MgCd2SSe2 (Cm)

MgCd2SSe2 was modelled from HgZn2SSe2 (Cm; itself made from ZnSe by substitution) by replacing Zn by Cd, then replacing Hg by Mg.

The geometry is from HSE06 (our DFT code, 420 eV cutoff) under symmetry constraints. Single-point runs followed with SCAN (GPAW). Values from r2SCAN (our DFT code) and the machine-learned potential PET-OMat-S+D3(BJ) follow a separate relaxation.

Computing times, on virtual CPUs of a shared AMD EPYC server
Method | k-points | One run
HSE06 (our DFT code) | 4×4×3 | 88 s on 1 CPU
r2SCAN (our DFT code) | 6×6×5 | 73 s on 1 CPU
SCAN (GPAW) | 6×6×5 | not given
TASK (GPAW) | 6×6×5 | not given
DD-RSH-CAM (VASP) | 4×4×3 | not given
PET-OMat-S+D3(BJ) | n/a | under 1 s on 1 CPU
One run is the wall time to compute the 6-atom cell from scratch, at fixed geometry with those k-points, plus any analysis of its bands, orbitals and charges, which differs between methods. One run of DD-RSH-CAM (VASP) leaves out the run for its permittivity. Semilocal runs correct the energies, forces and stresses of HSE06 (our DFT code) for a coarse k-mesh, and a single run's time leaves them out.

The formation energy's elemental references include the S8 molecule. The HSE06 k-mesh is coarse, which can put its gap about 0.05 eV off.

The crystal is monoclinic (Cm). Its primitive cell in extended XYZ format, in Å:
6
Lattice="4.4662 2.1209 5.4211 4.4662 -2.1209 5.4211 2.5433 0 -5.4138" pbc="T T T"
S 5.16 0 4.063
Cd 0.054 0 -0.063
Cd 3.854 0 1.871
Se 3.776 0 -3.096
Se 8.914 0 5.821
Mg 7.567 0 3.621

Mg has 1 S at 2.45 and 3 Se at 2.58 Å.

Property | HSE06 | r2SCAN | PET-OMat-S+D3(BJ) | SCAN
Band gap (eV) | 2.28 | 1.84 | n/a | 1.73
Formation energy (eV/atom) | −0.997 | −1.027 | −0.829 | n/a
Volume per atom (Å³) | 26.84 | 26.73 | 26.47 | n/a
Bulk modulus (GPa) | 53 | 54 | 52 | n/a
Harmonic-mean electron mass (m_e) | 0.169 | 0.167 | n/a | 0.161
Harmonic-mean hole mass (m_e) | 0.43 | 0.42 | n/a | 0.40
Shear modulus (GPa) | 18 | 17 | 15 | n/a
Debye temperature from elasticity (K) | 220 | 215 | 203 | n/a

In HSE06 the gap is direct. TASK in the program GPAW disagrees on the band gap, giving 2.91 eV. The hybrid DD-RSH-CAM in the program VASP disagrees on the band gap, giving 2.87 eV.

At 0 K, PBEsol in our DFT code finds no imaginary vibration at the zone centre.